Relaxed structures: Na2MoO4

In Na2MoO4, every Na atom was replaced by Li or K. Each began in the structure of Na2MoO4, and the atoms and the lattice relaxed within its symmetry.

Na2MoO4 (Fd-3m), relaxed in PBEsol (VASP):
{"group": "Fd-3m", "origin": 2, "cell": {"a": 9.09}, "sites": [["Mo", "8a", 0.125, 0.125, 0.125], ["Na", "16d", 0, 0, 0.5], ["O", "32e", 0.0122, 0.0122, 0.2378]]}

Na2MoO4 (Fd-3m), relaxed in RPBE (Quantum ESPRESSO):
{"group": "Fd-3m", "origin": 2, "cell": {"a": 9.403}, "sites": [["Mo", "8a", 0.125, 0.125, 0.125], ["Na", "16d", 0, 0, 0.5], ["O", "32e", 0.015, 0.015, 0.235]]}

Na2MoO4 (Fd-3m), relaxed in AM05 (SIESTA):
{"group": "Fd-3m", "origin": 2, "cell": {"a": 9.176}, "sites": [["Mo", "8a", 0.125, 0.125, 0.125], ["Na", "16d", 0, 0, 0.5], ["O", "32e", 0.0127, 0.0127, 0.2373]]}

Li2MoO4 (Fd-3m), relaxed in RPBE (Quantum ESPRESSO):
{"group": "Fd-3m", "origin": 2, "cell": {"a": 8.651}, "sites": [["Li", "16d", 0, 0, 0.5], ["Mo", "8a", 0.125, 0.125, 0.125], ["O", "32e", 0.0055, 0.0055, 0.2445]]}

Li2MoO4 (Fd-3m), relaxed in AM05 (SIESTA):
{"group": "Fd-3m", "origin": 2, "cell": {"a": 8.477}, "sites": [["Li", "16d", 0, 0, 0.5], ["Mo", "8a", 0.125, 0.125, 0.125], ["O", "32e", 0.0035, 0.0035, 0.2465]]}

K2MoO4 (Fd-3m), relaxed in PBEsol (VASP):
{"group": "Fd-3m", "origin": 2, "cell": {"a": 9.899}, "sites": [["K", "16d", 0, 0, 0.5], ["Mo", "8a", 0.125, 0.125, 0.125], ["O", "32e", 0.0213, 0.0213, 0.2287]]}
